Crystal record: CaYAgAl (F-43m)

The starting structure is a calculated one from the Alexandria database (agm001317514).

Structure relaxed by r2SCAN in our DFT code. Also run on that structure: the hybrid HSE06 (our DFT code). Relaxed separately: PBEsol (our DFT code) and the machine-learned potential PET-OMat-S.

Computing times, on virtual CPUs of a shared AMD EPYC server
Method | k-points | One run
r2SCAN (our DFT code) | 9×9×9 | 24 s on 1 CPU
r2SCAN (GPAW) | 9×9×9 | not given
PBEsol (our DFT code) | 9×9×9 | 25 s on 1 CPU
r2SCAN (our DFT code, second run) | 9×9×9 | 21 s on 1 CPU
HSE06 (our DFT code) | 9×9×9 | 75 s on 6 CPUs
PET-OMat-S | n/a | under 1 s on 1 CPU
One run is the wall time to compute the 4-atom cell from scratch, at fixed geometry with those k-points, plus any analysis of its bands, orbitals and charges, which differs between methods.

The Fermi velocity is from interpolated bands, which at times puts it 10 to 20% too low. HSE06 tends to make a metal's bands too wide and its moments too large, so a GGA is often nearer to measurement. The density of states is a broadened average over interpolated bands, and can be 20% or more from the value at the Fermi level itself.

The crystal is cubic, F-43m (No. 216), with a = 7.322 Å. Its sites are Al 4d (1/4, 1/4, 3/4); Ca 4a (0, 0, 0); Y 4b (0, 0, 1/2); Ag 4c (1/4, 1/4, 1/4).

At 0 K, PBEsol finds no imaginary vibration at the zone centre.

Property | r2SCAN | HSE06 | PBEsol | PET-OMat-S
Formation energy (eV/atom) | −0.323 | n/a | −0.302 | −0.317
Volume per atom (Å³) | 24.54 | n/a | 23.69 | 24.83
Bulk modulus (GPa) | n/a | n/a | 57 | 51
Density of states at E_F (states/eV per atom) | 0.51 | 0.43 | 0.58 | n/a
Shear modulus (GPa) | n/a | n/a | 26 | 25
Debye temperature from elasticity (K) | n/a | n/a | 274 | 271
Highest phonon at Γ (cm⁻¹) | n/a | n/a | 231 | 222
Mean Fermi velocity (10⁵ m/s) | 5.7 | 6.8 | 5.0 | n/a

It has no band gap in r2SCAN. It has none in HSE06 either.